Trigonal NbWGe2 from first principles

NbWGe2 was derived from NbWAs2 (P3m1; itself made from WN by substitution) by replacing As by Ge.

Structure relaxed by PBE in the program VASP. Relaxed separately: the machine-learned potential MACE-MPA-0.

Computing times, on virtual CPUs of a shared server
Method | k-points | One run
PBE (VASP) | 13×13×4 | 2.9 min on 1 CPU
MACE-MPA-0 | n/a | under 1 s on 1 CPU
One run is the wall time to compute the 4-atom cell from scratch, at fixed geometry with those k-points, plus any analysis of its bands, orbitals and charges, which differs between methods.

A machine-learned potential finds that this structure, once disturbed, distorts and gains at least 405 meV per atom. The density of states is a broadened average over interpolated bands, and can be 20% or more from the value at the Fermi level itself. The Fermi velocity is from interpolated bands, which at times puts it 10 to 20% too low.

Method | Formation energy (eV/atom) | Volume per atom (Å³) | Density of states at E_F (states/eV per atom) | Mean Fermi velocity (10⁵ m/s)
PBE | 0.400 | 17.66 | 0.83 | 5.0
MACE-MPA-0 | 0.346 | 17.57 | n/a | n/a

It has no band gap in PBE, and the states at the Fermi level are mainly W d and Nb d.

At 0 K, MACE-MPA-0 finds it unstable, with imaginary vibration at the zone centre (down to 59i cm⁻¹). In PBE it is unstable against its elements.

The crystal is trigonal (P3m1). Its primitive cell in JSON:
{"lattice_angstrom": [[2.895, 0.0, 0.0], [-1.4475, 2.5071, 0.0], [0.0, 0.0, 9.73]], "species": ["Ge", "Ge", "Nb", "W"], "fractional": [[0.3333, 0.6667, 0.0553], [0.6667, 0.3333, 0.5486], [0.6667, 0.3333, 0.8227], [0.3333, 0.6667, 0.3234]]}